Relaxed structures from a DFT study of interstitial Si in ZnSe (F-43m)

They can include metastable forms and reference structures, such as a clean host or a free molecule. Learned potentials proposed many of the starting structures, and made any amorphous part.

A periodic cell (Se27SiZn27), relaxed in DD-RSH-CAM:
55
Lattice="-8.4998 0 8.4998 0 8.4998 8.4998 -8.4998 8.4998 0" pbc="T T T"
Zn -5.667 5.666 0.029
Zn -2.822 2.812 0.061
Zn -8.469 5.668 2.837
Zn -2.973 5.79 2.926
Zn -0.282 3.087 3.086
Se -7.056 7.147 4.193
Se -9.942 9.809 4.238
Se -4.242 4.196 4.259
Zn -5.575 5.794 5.525
Zn -8.437 2.812 5.683
Zn -8.477 8.448 5.688
Zn -11.348 11.233 5.657
Zn -8.541 14.115 5.679
Zn -5.651 11.317 5.775
Se -6.997 4.402 6.861
Se -9.921 7.035 7.078
Se -4.199 7.087 7.075
Se -12.765 9.807 7.065
Se -7.08 9.856 7.114
Se -9.937 12.656 7.067
Zn -5.416 3.083 8.232
Zn -8.515 5.572 8.481
Zn -11.31 8.446 8.525
Zn -5.669 8.422 8.516
Zn -8.493 11.3 8.51
Zn -11.326 14.115 8.461
Zn -8.549 16.794 8.46
Se -7.533 2.904 9.469
Se -7.093 6.985 9.908
Se -12.803 7.138 9.943
Si -15.562 9.324 9.933
Se -9.888 9.856 9.923
Se -4.27 9.866 9.917
Se -12.642 12.712 9.935
Se -7.081 12.722 9.92
Se -9.982 15.47 9.923
Se -10.139 4.403 9.997
Zn -8.485 8.422 11.332
Zn -2.89 8.412 11.303
Zn -5.67 11.307 11.331
Zn -14.212 14.023 11.293
Zn -11.222 11.321 11.354
Zn -13.988 8.678 11.499
Se -7.083 9.866 12.732
Se -12.786 15.485 12.718
Se -9.925 7.085 12.801
Se -9.853 12.744 12.78
Se -12.603 10.006 12.897
Se -15.573 12.71 12.859
Zn -14.2 16.912 14.114
Zn -11.346 14.129 14.156
Zn -11.224 8.554 14.275
Se -15.582 15.472 15.523
Se -12.725 12.743 15.644
Se -9.832 9.93 15.67

A periodic cell (Se27SiZn27, charge -1, net moment 1 μB), relaxed in DD-RSH-CAM:
55
Lattice="-8.4998 0 8.4998 0 8.4998 8.4998 -8.4998 8.4998 0" pbc="T T T"
Zn -0.276 0.271 0.306
Zn -5.633 2.771 2.862
Zn -3.027 0.052 2.975
Se -4.208 4.238 4.215
Se -7.06 7.059 4.181
Se -9.909 9.902 4.211
Zn -8.474 2.853 5.629
Zn -5.622 5.679 5.61
Zn -8.481 8.477 5.604
Zn -11.224 11.398 5.628
Zn -14.082 8.716 5.822
Se -7.048 4.266 7.038
Se -9.907 7.055 7.019
Se -7.051 9.866 7.028
Se -9.799 12.751 6.992
Se -4.193 7.047 7.063
Se -12.588 10.045 7.118
Se -7.94 15.175 8.271
Zn -5.593 2.92 8.468
Zn -8.484 5.671 8.457
Zn -11.269 8.495 8.473
Zn -5.637 8.469 8.464
Zn -8.436 11.337 8.457
Zn -11.172 14.186 8.452
Se -9.912 4.223 9.844
Se -12.702 7.061 9.841
Se -7.047 7.045 9.889
Se -15.472 9.944 9.85
Se -9.829 9.883 9.891
Se -4.25 9.914 9.873
Se -12.634 12.76 9.873
Se -6.994 12.624 9.954
Se -10.16 15.617 10.16
Zn -8.523 2.739 11.199
Zn -8.471 14.158 11.215
Zn -11.322 5.659 11.271
Zn -14.132 8.457 11.259
Zn -8.443 8.464 11.342
Zn -11.275 11.295 11.294
Zn -14.111 14.117 11.286
Se -15.492 12.505 12.512
Se -9.875 7 12.686
Se -12.667 9.826 12.692
Se -9.884 12.742 12.706
Se -7.057 9.908 12.764
Se -12.843 15.565 12.787
Zn -16.812 14.014 13.899
Zn -11.258 8.416 14.125
Zn -14.119 11.247 14.079
Zn -11.351 14.151 14.092
Si -15.124 15.267 14.923
Se -9.915 9.923 15.526
Se -12.73 12.673 15.502
Zn -11.341 11.32 16.932
Zn -14.118 14.136 16.958

A periodic cell (Se27SiZn27, charge -2), relaxed in DD-RSH-CAM:
55
Lattice="-8.4998 0 8.4998 0 8.4998 8.4998 -8.4998 8.4998 0" pbc="T T T"
Zn -0.512 0.31 0.519
Zn -5.641 2.842 2.805
Zn -3.264 0.098 3.261
Se -7.04 7.058 4.133
Se -4.2 4.243 4.203
Se -9.92 9.9 4.239
Zn -2.808 2.832 5.639
Zn -8.504 2.942 5.571
Zn -5.596 5.701 5.599
Zn -8.472 8.447 5.582
Zn -6.012 0.263 6.005
Se -9.813 12.632 6.932
Se -7.023 4.279 7.025
Se -9.898 7.038 7.013
Se -4.127 7.059 7.043
Se -6.995 9.813 6.999
Se -12.696 9.974 7.09
Se -8.366 15.213 8.346
Zn -8.401 11.292 8.403
Zn -10.883 14.36 8.371
Zn -5.569 2.939 8.502
Zn -8.457 5.67 8.456
Zn -5.58 8.447 8.475
Zn -11.313 8.469 8.45
Se -12.692 6.986 9.822
Se -15.495 9.907 9.826
Se -9.832 9.864 9.837
Se -6.933 12.642 9.813
Se -12.565 12.831 9.796
Se -9.865 4.21 9.87
Se -7.011 7.035 9.899
Se -4.24 9.905 9.922
Se -10.409 15.708 10.417
Zn -8.387 14.343 10.907
Zn -14.092 8.445 11.217
Zn -16.977 11.229 11.243
Zn -11.242 11.353 11.235
Zn -11.279 5.677 11.287
Zn -8.448 8.467 11.315
Zn -14.023 14.112 11.291
Se -15.433 12.508 12.529
Se -12.608 9.824 12.619
Se -9.808 12.83 12.571
Se -9.81 6.981 12.701
Se -7.092 9.982 12.694
Se -13.034 15.525 13.03
Zn -16.751 13.996 13.963
Zn -11.3 14.119 14.027
Zn -11.204 8.446 14.101
Zn -14.054 11.205 14.058
Si -15.231 15.221 15.226
Se -12.536 12.518 15.441
Se -9.823 9.916 15.506
Zn -13.967 14.014 16.76
Zn -11.246 11.237 16.979

A periodic cell (Se27SiZn27, charge +3, net moment 1 μB), relaxed in DD-RSH-CAM:
55
Lattice="-8.4998 0 8.4998 0 8.4998 8.4998 -8.4998 8.4998 0" pbc="T T T"
Zn -5.576 2.799 2.921
Zn -2.954 0.136 2.951
Zn -8.479 5.692 3.013
Se -4.251 4.334 4.247
Se -7.069 7.174 4.253
Se -9.893 9.95 4.25
Zn -5.552 0.138 5.549
Zn -2.928 2.795 5.568
Zn -8.423 2.939 5.659
Zn -11.304 5.719 5.696
Zn -5.673 5.75 5.661
Zn -8.504 8.537 5.694
Se -7.079 4.351 7.078
Se -9.914 7.133 7.085
Se -4.264 7.169 7.063
Se -7.062 9.946 7.061
Se -12.744 9.95 7.103
Se -9.931 12.777 7.069
Zn -5.643 2.956 8.42
Si -8.476 0.171 8.529
Zn -13.99 5.695 8.525
Zn -8.5 5.75 8.499
Zn -3.025 5.684 8.467
Zn -11.303 8.538 8.495
Zn -5.698 8.535 8.502
Zn -8.5 11.21 8.495
Zn -8.508 14.156 8.501
Zn -11.341 2.939 8.574
Se -9.92 4.349 9.918
Se -7.084 7.132 9.915
Se -12.744 7.175 9.93
Se -9.936 9.95 9.935
Se -4.254 9.949 9.893
Se -15.613 10.035 9.876
Se -12.774 12.761 9.946
Se -7.073 12.78 9.928
Se -9.948 15.611 9.925
Zn -11.336 5.748 11.325
Zn -5.695 5.721 11.305
Zn -8.497 8.537 11.3
Zn -14.161 8.566 11.338
Zn -11.333 11.372 11.338
Zn -8.573 2.954 11.351
Se -9.935 7.17 12.733
Se -7.105 9.949 12.743
Se -15.557 12.767 12.729
Se -12.744 9.97 12.758
Se -9.935 12.759 12.782
Se -12.75 15.568 12.753
Zn -8.535 5.689 13.981
Zn -11.333 8.551 14.165
Zn -14.163 11.375 14.166
Se -9.849 9.983 15.649
Se -12.722 12.763 15.565
Se -15.586 15.634 15.571

A periodic cell (Se27SiZn27), relaxed in r2SCAN:
55
Lattice="-8.4998 0 8.4998 0 8.4998 8.4998 -8.4998 8.4998 0" pbc="T T T"
Zn -2.808 2.802 0.04
Zn -5.654 5.654 0.014
Zn -8.485 5.655 2.848
Zn -2.942 5.762 2.908
Zn -0.255 3.097 3.076
Se -7.071 7.109 4.227
Se -9.939 9.841 4.245
Se -4.247 4.211 4.255
Zn -5.593 5.766 5.557
Zn -8.459 2.801 5.696
Zn -8.477 8.469 5.683
Zn -11.345 11.272 5.66
Zn -5.641 11.313 5.746
Zn -8.533 14.115 5.664
Se -7.028 4.388 6.889
Se -9.927 7.062 7.073
Se -4.212 7.08 7.08
Se -12.758 9.84 7.067
Se -7.076 9.873 7.108
Se -9.929 12.678 7.075
Zn -5.428 3.089 8.261
Zn -8.515 5.634 8.48
Zn -5.664 8.446 8.51
Zn -11.315 8.467 8.524
Zn -8.491 11.311 8.511
Zn -11.339 14.117 8.47
Zn -8.535 16.758 8.471
Se -7.527 2.858 9.479
Se -7.082 7.009 9.919
Se -12.769 7.103 9.929
Si -15.573 9.255 9.925
Se -9.894 9.873 9.926
Se -4.262 9.875 9.918
Se -7.079 12.729 9.922
Se -9.993 15.46 9.933
Se -10.111 4.391 9.966
Se -12.659 12.728 9.951
Zn -8.491 8.447 11.336
Zn -2.876 8.434 11.305
Zn -5.67 11.315 11.33
Zn -14.185 14.083 11.319
Zn -11.252 11.317 11.364
Zn -14.029 8.614 11.46
Se -7.082 9.876 12.739
Se -12.761 15.516 12.743
Se -9.921 7.079 12.789
Se -15.555 12.725 12.842
Se -9.869 12.728 12.786
Se -12.641 9.952 12.858
Zn -5.698 8.435 14.127
Zn -11.335 14.133 14.165
Zn -11.245 8.535 14.255
Se -15.57 15.46 15.51
Se -12.718 12.726 15.627
Se -9.838 9.883 15.664

A periodic cell (Se27SiZn27, charge +2), relaxed in HSE06:
55
Lattice="-8.4998 0 8.4998 0 8.4998 8.4998 -8.4998 8.4998 0" pbc="T T T"
Zn -2.809 2.842 0.033
Si -7.006 7.065 1.325
Zn -5.619 2.828 2.849
Zn -2.855 0.051 2.856
Zn -0.025 2.87 2.854
Zn -2.814 5.648 2.851
Se -4.236 4.255 4.248
Se -9.91 9.931 4.244
Se -7.084 7.095 4.253
Zn -5.611 0.058 5.622
Zn -8.434 2.86 5.643
Zn -0.023 5.646 5.641
Zn -11.301 5.736 5.631
Zn -2.824 8.463 5.648
Zn -5.706 11.338 5.636
Zn -2.822 2.848 5.654
Zn -5.631 5.659 5.678
Zn -8.527 8.55 5.69
Se -7.076 4.265 7.078
Se -9.898 7.085 7.084
Se -4.24 7.1 7.073
Se -12.738 9.935 7.071
Se -7.064 9.923 7.074
Se -9.914 12.756 7.068
Zn -11.293 8.557 8.442
Zn -8.521 11.324 8.448
Zn -5.627 2.877 8.458
Zn -8.478 5.689 8.499
Zn -2.846 5.658 8.462
Zn -5.662 8.509 8.493
Se -9.903 4.266 9.904
Se -12.764 7.092 9.874
Se -7.072 7.095 9.902
Se -15.566 9.912 9.899
Se -9.896 9.918 9.905
Se -4.241 9.924 9.896
Se -12.747 12.767 9.907
Se -7.064 12.766 9.889
Se -9.913 15.591 9.913
Zn -5.669 5.69 11.307
Zn -8.481 8.505 11.31
Zn -11.316 11.357 11.262
Zn -8.599 14.096 11.437
Zn -14.07 8.638 11.472
Se -9.901 7.09 12.731
Se -7.074 9.92 12.728
Se -15.573 12.767 12.731
Se -12.751 15.586 12.727
Se -12.672 9.981 12.782
Se -9.944 12.709 12.772
Se -9.958 9.984 15.497
Se -12.646 12.671 15.473
Se -15.543 15.585 15.597
Zn -13.987 14.001 16.825
Zn -8.643 8.647 16.893

A periodic cell (Se27SiZn27), relaxed in r2SCAN:
55
Lattice="-8.4998 0 8.4998 0 8.4998 8.4998 -8.4998 8.4998 0" pbc="T T T"
Zn -2.823 2.806 0.046
Zn -5.661 5.666 0.028
Zn -8.472 5.667 2.841
Zn -2.954 5.773 2.916
Zn -0.274 3.086 3.083
Se -7.06 7.126 4.22
Se -9.95 9.826 4.246
Se -4.251 4.205 4.251
Zn -5.585 5.777 5.546
Zn -8.454 2.805 5.681
Zn -8.478 8.462 5.686
Zn -11.35 11.263 5.657
Zn -8.537 14.113 5.673
Zn -5.643 11.316 5.758
Se -7.018 4.388 6.872
Se -9.926 7.053 7.074
Se -4.204 7.08 7.078
Se -12.758 9.823 7.055
Se -7.073 9.862 7.111
Se -9.93 12.665 7.074
Zn -5.416 3.084 8.235
Zn -8.518 5.607 8.479
Zn -5.666 8.429 8.514
Zn -11.313 8.46 8.524
Zn -8.491 11.3 8.511
Zn -11.331 14.114 8.466
Zn -8.523 16.79 8.485
Se -7.514 2.923 9.487
Se -7.084 6.991 9.916
Se -12.777 7.119 9.94
Si -15.567 9.314 9.927
Se -9.89 9.863 9.93
Se -4.264 9.864 9.92
Se -12.653 12.717 9.939
Se -7.08 12.724 9.921
Se -9.98 15.464 9.92
Se -10.128 4.389 9.978
Zn -8.488 8.428 11.335
Zn -5.672 11.307 11.329
Zn -14.194 14.052 11.31
Zn -11.38 16.914 11.301
Zn -11.24 11.319 11.361
Zn -14.027 8.659 11.46
Se -7.082 9.864 12.737
Se -12.769 15.498 12.734
Se -9.924 7.078 12.797
Se -15.567 12.714 12.848
Se -9.861 12.741 12.777
Se -12.631 9.966 12.869
Zn -14.203 16.913 14.123
Zn -11.339 14.131 14.163
Zn -11.235 8.544 14.265
Se -15.584 15.465 15.524
Se -12.727 12.739 15.637
Se -9.832 9.902 15.67

A periodic cell (Se27SiZn27, charge +2), relaxed in DD-RSH-CAM:
55
Lattice="-8.4998 0 8.4998 0 8.4998 8.4998 -8.4998 8.4998 0" pbc="T T T"
Zn -2.807 2.84 0.038
Si -7.009 7.068 1.324
Zn -5.623 2.83 2.847
Zn -2.816 5.65 2.849
Zn -2.851 0.045 2.851
Zn -0.022 2.865 2.852
Se -4.242 4.258 4.245
Se -7.084 7.091 4.229
Se -9.91 9.926 4.242
Zn -5.616 0.053 5.63
Zn -8.427 2.859 5.644
Zn -11.299 5.74 5.631
Zn -0.018 5.65 5.648
Zn -5.708 11.336 5.637
Zn -2.82 2.849 5.652
Zn -5.635 5.662 5.676
Zn -8.52 8.542 5.684
Zn -2.823 8.458 5.65
Se -7.075 4.267 7.08
Se -9.899 7.088 7.085
Se -4.242 7.099 7.073
Se -12.738 9.936 7.069
Se -7.066 9.925 7.074
Se -9.914 12.758 7.072
Zn -5.631 2.869 8.462
Zn -8.477 5.69 8.5
Zn -2.84 5.663 8.468
Zn -11.302 8.55 8.45
Zn -5.66 8.509 8.492
Zn -8.513 11.332 8.457
Se -9.902 4.268 9.904
Se -12.79 7.085 9.875
Se -7.071 7.097 9.901
Se -15.573 9.893 9.896
Se -9.897 9.919 9.902
Se -4.244 9.924 9.896
Se -12.748 12.767 9.904
Se -7.059 12.792 9.892
Se -9.893 15.595 9.912
Zn -5.668 5.689 11.309
Zn -8.481 8.504 11.311
Zn -11.314 11.357 11.258
Zn -8.613 14.08 11.449
Zn -14.055 8.651 11.486
Se -9.901 7.09 12.73
Se -7.073 9.918 12.726
Se -15.574 12.767 12.731
Se -12.753 15.589 12.728
Se -12.659 9.992 12.792
Se -9.954 12.699 12.782
Se -9.968 9.996 15.483
Se -12.633 12.66 15.459
Se -15.546 15.59 15.619
Zn -13.973 13.985 16.809
Zn -8.659 8.661 16.876

A periodic cell (Se27SiZn27, charge +1, atomic moments summing to 0.6 μB), relaxed in r2SCAN:
55
Lattice="-8.4998 0 8.4998 0 8.4998 8.4998 -8.4998 8.4998 0" pbc="T T T"
Zn -8.335 5.806 2.689
Zn -2.791 0.06 2.766
Zn -5.644 2.879 2.827
Zn -0.102 2.85 2.767
Se -4.251 4.295 4.237
Se -7.052 7.159 4.242
Se -9.951 9.938 4.247
Zn -10.667 5.884 5.465
Zn -8.493 8.56 5.628
Zn -5.921 11.217 5.649
Zn -5.686 0.073 5.716
Zn -8.387 2.846 5.66
Zn -2.85 2.89 5.657
Zn -5.654 5.725 5.653
Zn -0.094 5.717 5.661
Se -7.056 4.302 7.081
Se -4.256 7.129 7.082
Se -12.752 9.968 7.087
Se -9.945 12.773 7.092
Se -9.818 7.188 7.178
Se -7.168 9.87 7.159
Zn -8.541 0.103 8.457
Zn -5.666 2.886 8.5
Zn -8.444 5.678 8.54
Zn -2.845 5.718 8.479
Zn -14.292 5.837 8.532
Zn -5.669 8.499 8.527
Zn -11.37 8.591 8.518
Zn -8.548 11.384 8.524
Se -9.976 4.3 9.861
Se -12.769 7.144 9.893
Se -4.251 9.936 9.897
Se -15.61 9.973 9.89
Se -9.939 9.955 9.946
Se -12.741 12.792 9.901
Se -7.041 12.761 9.873
Se -9.903 15.627 9.871
Se -7.07 7.092 9.97
Zn -11.366 5.725 11.312
Zn -8.513 8.54 11.334
Zn -14.175 8.581 11.295
Zn -11.339 11.414 11.352
Zn -14.204 14.128 11.356
Se -9.591 12.736 12.547
Se -9.959 7.134 12.727
Se -7.039 9.916 12.717
Se -15.739 12.744 12.742
Se -12.783 9.957 12.761
Se -12.748 15.66 12.783
Si -12.585 13.123 13.401
Zn -11.359 8.544 14.155
Se -9.935 10.003 15.515
Se -15.657 15.651 15.54
Se -13.062 12.691 15.697
Zn -11.35 11.362 16.955

A periodic cell (Se27SiZn27, charge +1, atomic moments summing to 0.6 μB), relaxed in r2SCAN:
55
Lattice="-8.4998 0 8.4998 0 8.4998 8.4998 -8.4998 8.4998 0" pbc="T T T"
Si -6.669 7.221 2.076
Zn -11.298 8.481 2.828
Se -4.189 4.185 4.204
Se -9.843 9.902 4.195
Se -7.198 6.829 4.376
Zn -14.117 8.493 5.648
Zn -11.252 11.306 5.625
Zn -8.456 2.789 5.687
Zn -5.527 5.582 5.666
Zn -11.331 5.672 5.689
Zn -8.503 8.521 5.661
Se -7.061 4.281 7.03
Se -12.691 9.913 7.046
Se -7.022 9.862 7.039
Se -9.878 7.076 7.071
Se -4.192 7.057 7.062
Se -9.852 12.705 7.061
Zn -5.539 2.98 8.358
Zn -11.257 8.54 8.433
Zn -8.48 11.234 8.441
Zn -11.297 2.824 8.506
Zn -8.456 5.691 8.49
Zn -16.925 8.482 8.517
Zn -5.621 8.476 8.482
Zn -5.68 14.111 8.505
Zn -11.257 14.157 8.457
Se -15.626 10.229 9.735
Se -9.906 4.291 9.887
Se -12.639 7.059 9.903
Se -7.034 7.07 9.905
Se -9.885 9.882 9.917
Se -4.194 9.869 9.896
Se -7.072 12.597 9.9
Se -12.676 12.77 9.899
Se -9.874 15.542 9.931
Zn -13.958 9.17 11.135
Zn -8.509 2.964 11.344
Zn -8.452 8.488 11.32
Zn -5.624 11.25 11.325
Zn -11.279 11.348 11.297
Zn -8.612 13.931 11.309
Zn -14.116 14.182 11.319
Zn -11.271 5.657 11.369
Se -12.701 15.571 12.747
Se -9.854 7.07 12.751
Se -7.053 9.881 12.758
Se -12.626 10.005 12.847
Se -9.945 12.66 12.821
Se -15.532 12.777 12.751
Zn -11.246 8.461 14.183
Zn -14.159 11.39 14.197
Zn -16.954 14.171 14.176
Se -9.871 9.885 15.614
Se -12.714 12.737 15.614
Se -15.517 15.574 15.576

A periodic cell (Se27SiZn27, charge -1, atomic moments summing to 0.5 μB), relaxed in r2SCAN:
55
Lattice="-8.4998 0 8.4998 0 8.4998 8.4998 -8.4998 8.4998 0" pbc="T T T"
Zn -2.863 2.786 0.087
Zn -5.691 5.661 0.053
Zn -8.519 5.628 2.901
Zn -2.963 5.732 2.895
Zn -8.703 11.288 3.001
Se -7.108 7.139 4.194
Se -4.262 4.198 4.273
Se -10.053 9.773 4.364
Zn -5.574 5.848 5.481
Zn -8.458 2.782 5.715
Zn -8.529 8.402 5.721
Zn -11.389 11.27 5.712
Zn -5.682 11.287 5.726
Zn -8.506 14.112 5.695
Se -6.999 4.435 6.747
Se -4.208 7.08 7.087
Se -12.767 9.792 7.086
Se -7.105 9.835 7.123
Se -9.932 12.664 7.095
Se -9.917 6.954 7.154
Zn -5.359 3.137 8.133
Zn -8.489 5.42 8.545
Zn -11.312 8.42 8.542
Zn -5.696 8.407 8.53
Zn -8.5 11.289 8.535
Zn -11.323 14.116 8.479
Zn -8.595 16.871 8.633
Se -7.357 3.049 9.359
Se -7.103 6.943 9.922
Se -9.897 9.834 9.946
Se -12.62 12.705 9.934
Se -12.812 7.12 9.962
Se -4.295 9.817 9.961
Se -7.102 12.701 9.964
Se -10.033 15.434 9.984
Se -10.148 4.276 10.059
Si -15.928 9.492 10.25
Zn -8.495 8.388 11.345
Zn -14.221 13.973 11.312
Zn -14.115 8.703 11.359
Zn -11.273 11.282 11.375
Zn -5.688 11.279 11.369
Zn -11.424 16.871 11.386
Se -9.938 7.045 12.803
Se -7.1 9.824 12.764
Se -15.642 12.655 12.835
Se -9.908 12.694 12.816
Se -12.84 15.433 12.787
Se -12.669 9.923 12.854
Zn -11.368 14.099 14.223
Zn -14.239 16.882 14.191
Zn -11.243 8.539 14.253
Se -15.653 15.51 15.631
Se -9.878 9.909 15.682
Se -12.788 12.696 15.661
